Relaxed structures: SiC

Shear strain was applied to SiC between [1-100] and [0001]. The strain is the decrease of the right angle between them, in hundredths of a radian. Only the atoms relaxed in the strained cells.

SiC (P63mc), +1.2% shear strain between [1-100] and [0001], relaxed in HSE06 (VASP):
{"group": "Cm", "cell": {"a": 5.319, "b": 3.071, "c": 10.051, "beta": 90.69}, "sites": [["C", "2a", 0.1662, 0.5, 0.4381], ["C", "2a", 0.333, 0, 0.9381], ["C", "2a", 0.4997, 0.5, 0.1874], ["C", "2a", 0.4998, 0.5, 0.6874], ["Si", "2a", 0.0002, 0, 0.4999], ["Si", "2a", 0.0003, 0, 0.9999], ["Si", "2a", 0.1669, 0.5, 0.25], ["Si", "2a", 0.3337, 0, 0.75]]}

SiC (P63mc), +1.2% shear strain between [1-100] and [0001], relaxed in PBEsol (ABINIT):
{"group": "Cm", "cell": {"a": 5.328, "b": 3.076, "c": 10.071, "beta": 90.69}, "sites": [["C", "2a", 0.1662, 0.5, 0.4381], ["C", "2a", 0.333, 0, 0.9381], ["C", "2a", 0.4997, 0.5, 0.1874], ["C", "2a", 0.4998, 0.5, 0.6874], ["Si", "2a", 0.0003, 0, 0.5], ["Si", "2a", 0.0004, 0, 0], ["Si", "2a", 0.167, 0.5, 0.25], ["Si", "2a", 0.3337, 0, 0.7501]]}

SiC (P63mc), +1.2% shear strain between [1-100] and [0001], relaxed in r2SCAN (VASP):
{"group": "Cm", "cell": {"a": 5.329, "b": 3.077, "c": 10.074, "beta": 90.69}, "sites": [["C", "2a", 0.1663, 0.5, 0.4381], ["C", "2a", 0.3331, 0, 0.9381], ["C", "2a", 0.4998, 0.5, 0.1874], ["C", "2a", 0.4998, 0.5, 0.6874], ["Si", "2a", 0.0002, 0, 0.5], ["Si", "2a", 0.0003, 0, 0], ["Si", "2a", 0.1669, 0.5, 0.25], ["Si", "2a", 0.3337, 0, 0.75]]}

SiC (P63mc), +2.4% shear strain between [1-100] and [0001], relaxed in HSE06 (VASP):
{"group": "Cm", "cell": {"a": 5.32, "b": 3.071, "c": 10.052, "beta": 91.38}, "sites": [["C", "2a", 0.1657, 0.5, 0.4381], ["C", "2a", 0.3329, 0, 0.9381], ["C", "2a", 0.4994, 0.5, 0.1874], ["C", "2a", 0.4996, 0.5, 0.6874], ["Si", "2a", 0.0004, 0, 0.4999], ["Si", "2a", 0.0008, 0, 0.9999], ["Si", "2a", 0.1671, 0.5, 0.25], ["Si", "2a", 0.3341, 0, 0.75]]}

SiC (P63mc), +2.4% shear strain between [1-100] and [0001], relaxed in PBEsol (ABINIT):
{"group": "Cm", "cell": {"a": 5.329, "b": 3.076, "c": 10.071, "beta": 91.38}, "sites": [["C", "2a", 0.1656, 0.5, 0.438], ["C", "2a", 0.3328, 0, 0.938], ["C", "2a", 0.4994, 0.5, 0.1874], ["C", "2a", 0.4996, 0.5, 0.6874], ["Si", "2a", 0.0004, 0, 0.5], ["Si", "2a", 0.0008, 0, 0], ["Si", "2a", 0.1672, 0.5, 0.2501], ["Si", "2a", 0.3342, 0, 0.7501]]}

SiC (P63mc), +2.4% shear strain between [1-100] and [0001], relaxed in r2SCAN (VASP):
{"group": "Cm", "cell": {"a": 5.329, "b": 3.077, "c": 10.075, "beta": 91.38}, "sites": [["C", "2a", 0.1657, 0.5, 0.4381], ["C", "2a", 0.3329, 0, 0.9381], ["C", "2a", 0.4995, 0.5, 0.1874], ["C", "2a", 0.4996, 0.5, 0.6874], ["Si", "2a", 0.0004, 0, 0.5], ["Si", "2a", 0.0007, 0, 0], ["Si", "2a", 0.1671, 0.5, 0.25], ["Si", "2a", 0.3341, 0, 0.75]]}

SiC (P63mc), +3.6% shear strain between [1-100] and [0001], relaxed in HSE06 (VASP):
{"group": "Cm", "cell": {"a": 5.32, "b": 3.071, "c": 10.053, "beta": 92.06}, "sites": [["C", "2a", 0.165, 0.5, 0.4381], ["C", "2a", 0.3329, 0, 0.9381], ["C", "2a", 0.4991, 0.5, 0.1874], ["C", "2a", 0.4994, 0.5, 0.6874], ["Si", "2a", 0.0004, 0, 0.5], ["Si", "2a", 0.0013, 0, 0], ["Si", "2a", 0.1672, 0.5, 0.2501], ["Si", "2a", 0.3346, 0, 0.75]]}

SiC (P63mc), +3.6% shear strain between [1-100] and [0001], relaxed in PBEsol (ABINIT):
{"group": "Cm", "cell": {"a": 5.329, "b": 3.076, "c": 10.072, "beta": 92.06}, "sites": [["C", "2a", 0.1649, 0.5, 0.438], ["C", "2a", 0.3328, 0, 0.938], ["C", "2a", 0.499, 0.5, 0.1874], ["C", "2a", 0.4994, 0.5, 0.6874], ["Si", "2a", 0.0005, 0, 0.5], ["Si", "2a", 0.0014, 0, 0], ["Si", "2a", 0.1673, 0.5, 0.2501], ["Si", "2a", 0.3347, 0, 0.7501]]}

SiC (P63mc), +3.6% shear strain between [1-100] and [0001], relaxed in r2SCAN (VASP):
{"group": "Cm", "cell": {"a": 5.33, "b": 3.077, "c": 10.076, "beta": 92.06}, "sites": [["C", "2a", 0.165, 0.5, 0.438], ["C", "2a", 0.3329, 0, 0.938], ["C", "2a", 0.4991, 0.5, 0.1874], ["C", "2a", 0.4995, 0.5, 0.6874], ["Si", "2a", 0.0004, 0, 0.5], ["Si", "2a", 0.0013, 0, 0], ["Si", "2a", 0.1672, 0.5, 0.2501], ["Si", "2a", 0.3345, 0, 0.7501]]}
